HfZrIr2Co2Tl2 (P-4m2)

HfZrIr2Co2Tl2 was derived from HfZrIr2Co2In2 (P-4m2) by replacing In by Tl.

The geometry is from PBEsol (our DFT code, 420 eV cutoff) under symmetry constraints. Values from the hybrid HSE06 (our DFT code) and the machine-learned potential MACE-MPA-0 follow a separate relaxation.

Computing times, on virtual CPUs of a shared AMD EPYC server
Method | k-points | One run
PBEsol (our DFT code) | 8×8×6 | 2.2 min on 1 CPU
MGGAC (VASP) | 8×8×6 | not given
r2SCAN (our DFT code) | 8×8×6 | 2.3 min on 1 CPU
HSE06 (our DFT code) | 7×7×5 | 79 s on 12 CPUs
MACE-MPA-0 | n/a | under 1 s on 1 CPU
PBEsol+DMFT (w2dynamics) | 8×8×6 | not given
One run is the wall time to compute the 8-atom cell from scratch, at fixed geometry with those k-points, plus any analysis of its bands, orbitals and charges, which differs between methods. DMFT's k-points and times are for primitive cells, which can have fewer atoms, and one run covers its bands and all the iterations of its loop.

HSE06 tends to make a metal's bands too wide and its moments too large, so a GGA is often nearer to measurement. The density of states is a broadened average over interpolated bands, and can be 20% or more from the value at the Fermi level itself. Bulk HfZrIr2Co2Tl2 was computed with parallel spins. At its relaxed geometry under PBEsol, the lower of two antiparallel starts ends within 15 meV per magnetic atom, so the true order is left open.

The crystal is tetragonal (P-4m2). Its primitive cell in extended XYZ format, in Å:
8
Lattice="-4.5204 0 0 0 -4.5204 0 0 0 6.4071" pbc="T T T"
Co 0 -2.26 1.585
Co -2.26 0 4.822
Zr -2.26 -2.26 3.204
Tl -2.26 -2.26 0
Tl 0 0 3.204
Hf 0 0 0
Ir 0 -2.26 4.82
Ir -2.26 0 1.588

At 0 K, PBEsol finds no imaginary vibration at the zone centre.

Property | Method and value
Formation energy (eV/atom) | PBEsol gives −0.181, HSE06 gives −0.430, MACE-MPA-0 gives −0.186
Spin moment per atom (μB) | PBEsol gives 0.26, HSE06 gives 0.29
Volume per atom (Å³) | PBEsol gives 16.37, HSE06 gives 17.00, MACE-MPA-0 gives 16.82
Bulk modulus (GPa) | PBEsol gives 185, MACE-MPA-0 gives 165
Density of states at E_F (states/eV per atom) | PBEsol gives 0.38, HSE06 gives 0.33
Shear modulus (GPa) | PBEsol gives 57, MACE-MPA-0 gives 38

It has no band gap in PBEsol. It has none in HSE06 either. LDA in the program VASP disagrees on the density of states at E_F, giving 0.62 states/eV per atom. Local-orbital LDA in the program SIESTA disagrees on the density of states at E_F, giving 0.56 states/eV per atom. Dynamical mean-field theory (PBEsol+DMFT in w2dynamics; U = 7.3 eV and J = 0.88 eV on Co d) describes the paramagnet at 600 K. Such results depend on U and J. The paramagnet is a metal whose quasiparticles are damped, so its mass enhancement is rough. It has a mass enhancement of 2.6 and unscreened d moments of up to 0.9 μB.